Relaxed structures: GaAlPAs

In GaAlPAs, every Al atom was replaced by B, In or Sb. Each began in the structure of GaAlPAs, and the atoms and the lattice relaxed within its symmetry.

GaBPAs (R3m), relaxed in r2SCAN (VASP):
{"group": "R3m", "cell": {"a": 3.618, "c": 17.922}, "sites": [["As", "3a", 0, 0, 0.3662], ["B", "3a", 0, 0, 0.9954], ["Ga", "3a", 0, 0, 0.5022], ["P", "3a", 0, 0, 0.8862]]}

GaBPAs (R3m), relaxed in PBEsol (VASP):
{"group": "R3m", "cell": {"a": 3.604, "c": 17.898}, "sites": [["As", "3a", 0, 0, 0.6341], ["B", "3a", 0, 0, 0.0044], ["Ga", "3a", 0, 0, 0.4981], ["P", "3a", 0, 0, 0.1135]]}

GaInPAs (R3m), relaxed in r2SCAN (VASP):
{"group": "R3m", "cell": {"a": 4.081, "c": 20.187}, "sites": [["As", "3a", 0, 0, 0.6191], ["Ga", "3a", 0, 0, 0.4981], ["In", "3a", 0, 0, 0.0031], ["P", "3a", 0, 0, 0.1297]]}

GaSbPAs (R3m), unstable to distortion according to a learned potential, relaxed in r2SCAN (VASP):
{"group": "R3m", "cell": {"a": 3.872, "c": 26.503}, "sites": [["As", "3a", 0, 0, 0.3946], ["Ga", "3a", 0, 0, 0.4979], ["P", "3a", 0, 0, 0.8521], ["Sb", "3a", 0, 0, 0.0054]]}

GaSbPAs (R3m), unstable to distortion according to a learned potential, relaxed in PBEsol (VASP):
{"group": "R3m", "cell": {"a": 3.86, "c": 24.731}, "sites": [["As", "3a", 0, 0, 0.3934], ["Ga", "3a", 0, 0, 0.4994], ["P", "3a", 0, 0, 0.8577], ["Sb", "3a", 0, 0, 0.9995]]}

GaSbPAs (R3m), held on the lattice of GaAlPAs, relaxed in r2SCAN (VASP):
{"group": "R3m", "cell": {"a": 3.937, "c": 19.288}, "sites": [["As", "3a", 0, 0, 0.3942], ["Ga", "3a", 0, 0, 0.5421], ["P", "3a", 0, 0, 0.8276], ["Sb", "3a", 0, 0, 0.9861]]}

GaSbPAs (R3m), held on the lattice of GaAlPAs, relaxed in PBEsol (VASP):
{"group": "R3m", "cell": {"a": 3.933, "c": 19.281}, "sites": [["As", "3a", 0, 0, 0.3956], ["Ga", "3a", 0, 0, 0.5439], ["P", "3a", 0, 0, 0.8253], ["Sb", "3a", 0, 0, 0.9852]]}
